Relaxed structures: SnZnTe2

In SnZnTe2, every Sn atom was replaced by Cd or Pb. Each began in the structure of SnZnTe2, and the atoms and the lattice relaxed within its symmetry.

SnZnTe2 (R-3m), unstable to distortion according to a learned potential, relaxed in PBE (VASP):
{"group": "R-3m", "cell": {"a": 4.294, "c": 21.113}, "sites": [["Sn", "3a", 0, 0, 0], ["Te", "6c", 0, 0, 0.241], ["Zn", "3b", 0, 0, 0.5]]}

PbZnTe2 (R-3m), held on the lattice of SnZnTe2, relaxed in PBE (VASP):
{"group": "R-3m", "cell": {"a": 4.294, "c": 21.113}, "sites": [["Pb", "3a", 0, 0, 0], ["Te", "6c", 0, 0, 0.2375], ["Zn", "3b", 0, 0, 0.5]]}
